Relaxed structures: Cd3Hg3STe5

In Cd3Hg3STe5, one Hg atom in 9 (site 1 of 3) was replaced by Cu, Au or Bi. All runs used one cell of 36 atoms, in which the atoms and the lattice relaxed.

Cd3Hg3STe5 (Cm), relaxed in PBEsol:
{"group": "Cm", "cell": {"a": 16.791, "b": 4.511, "c": 10.767, "beta": 105.63}, "sites": [["Cd", "2a", 0.0555, 0.5, 0.107], ["Cd", "2a", 0.2782, 0, 0.0613], ["Cd", "2a", 0.4446, 0.5, 0.3896], ["Hg", "2a", 0.1207, 0.5, 0.7097], ["Hg", "2a", 0.2219, 0, 0.4652], ["Hg", "2a", 0.3797, 0.5, 0.764], ["S", "2a", 0.237, 0.5, 0.596], ["Te", "2a", 0.0164, 0, 0.6541], ["Te", "2a", 0.0715, 0, 0.2677], ["Te", "2a", 0.1808, 0.5, 0.981], ["Te", "2a", 0.3442, 0, 0.3285], ["Te", "2a", 0.3995, 0, 0.9258]]}

Cu substituting for Hg (site 1 of 3) in Cd3Hg3STe5 (Cm), 1 in 9, relaxed in PBEsol:
36
Lattice="2.9164 0 -10.3 -8.3406 6.7058 0.0222 8.3406 6.7058 -0.0222" pbc="T T T"
Cd 7.462 4.483 -9.748
Cd -0.992 6.706 -9.665
Cd 7.462 8.928 -9.748
Cd 3.493 2.223 -9.243
Cd 3.499 6.706 -9.17
Cd 3.493 11.189 -9.243
Te 3.339 4.448 -7.531
Te -5.016 6.706 -7.508
Te 3.339 8.963 -7.531
Te -0.643 2.23 -6.939
Te -0.636 6.706 -6.909
Te -0.643 11.182 -6.939
Cd 0.861 4.457 -6.269
Cd 9.207 6.706 -6.254
Cd 0.861 8.954 -6.269
Hg 5.289 4.511 -5.463
Hg -3.054 6.706 -5.47
Hg 5.289 8.901 -5.463
S -3.229 4.47 -4.126
S -3.229 8.942 -4.126
S 5.292 6.706 -4.038
Te 1.294 4.49 -3.536
Te 1.294 8.921 -3.536
Te -7.284 6.706 -3.441
Hg 2.798 2.156 -3.043
Hg 2.968 6.706 -2.99
Hg 2.798 11.256 -3.043
Cu 6.966 6.706 -2.526
Hg -1.318 4.396 -2.364
Hg -1.318 9.015 -2.364
Te -1.433 2.018 -0.902
Te -1.433 11.394 -0.902
Te -1.478 6.706 -0.764
Te -5.274 4.45 -0.2
Te 3.047 6.706 -0.18
Te -5.274 8.962 -0.2

Au substituting for Hg (site 1 of 3) in Cd3Hg3STe5 (Cm), 1 in 9, relaxed in PBEsol:
36
Lattice="2.9042 0 -10.3493 -8.383 6.7159 0.0004 8.383 6.7159 -0.0004" pbc="T T T"
Cd 7.43 4.481 -9.742
Cd -1.006 6.716 -9.722
Cd 7.43 8.951 -9.742
Cd 3.515 2.231 -9.252
Cd 3.515 11.201 -9.252
Cd 3.519 6.716 -9.234
Te 3.325 4.469 -7.571
Te -5.04 6.716 -7.552
Te 3.325 8.963 -7.571
Te -0.67 2.226 -6.964
Te -0.655 6.716 -6.958
Te -0.67 11.206 -6.964
Cd 0.839 4.463 -6.312
Cd 9.246 6.716 -6.285
Cd 0.839 8.969 -6.312
Hg 5.277 4.506 -5.514
Hg -3.077 6.716 -5.51
Hg 5.277 8.926 -5.514
S -3.227 4.468 -4.163
S -3.227 8.964 -4.163
S 5.183 6.716 -4.131
Te 1.278 4.465 -3.572
Te 1.278 8.967 -3.572
Te -7.226 6.716 -3.525
Hg 2.853 2.174 -3.041
Hg 2.881 6.716 -3.019
Hg 2.853 11.257 -3.041
Au 6.992 6.716 -2.501
Hg -1.325 4.423 -2.402
Hg -1.325 9.009 -2.402
Te -1.447 2.121 -0.81
Te -1.471 6.716 -0.769
Te -1.447 11.31 -0.81
Te -5.299 4.467 -0.215
Te 3.078 6.716 -0.203
Te -5.299 8.965 -0.215

Bi substituting for Hg (site 1 of 3) in Cd3Hg3STe5 (Cm), 1 in 9, relaxed in PBEsol:
36
Lattice="2.8672 0 -10.3308 -8.4743 6.8237 -0.0552 8.4743 6.8237 0.0552" pbc="T T T"
Cd -1.006 6.824 -9.711
Cd 7.377 4.601 -9.617
Cd 7.377 9.046 -9.617
Cd 3.537 6.824 -9.251
Cd 3.592 2.238 -9.175
Cd 3.592 11.409 -9.175
Te 3.298 4.547 -7.612
Te -5.143 6.824 -7.567
Te 3.298 9.1 -7.612
Te -0.697 2.24 -6.915
Te -0.695 6.824 -6.936
Te -0.697 11.408 -6.915
Cd 0.796 4.539 -6.354
Cd 0.796 9.108 -6.354
Cd 9.309 6.824 -6.181
Hg 5.243 4.522 -5.551
Hg 5.243 9.126 -5.551
Hg -3.173 6.824 -5.501
S 4.859 6.824 -4.326
S -3.264 4.525 -4.214
S -3.264 9.122 -4.214
Te 1.235 4.462 -3.597
Te -7.043 6.824 -3.551
Te 1.235 9.186 -3.597
Hg 2.601 6.824 -3.051
Hg 2.958 2.323 -2.944
Hg 2.958 11.324 -2.944
Hg -1.38 4.555 -2.476
Bi 6.947 6.824 -2.514
Hg -1.38 9.092 -2.476
Te -1.442 6.824 -0.803
Te -1.456 2.325 -0.683
Te -1.456 11.322 -0.683
Te -5.274 4.541 -0.188
Te 3.139 6.824 -0.245
Te -5.274 9.107 -0.188
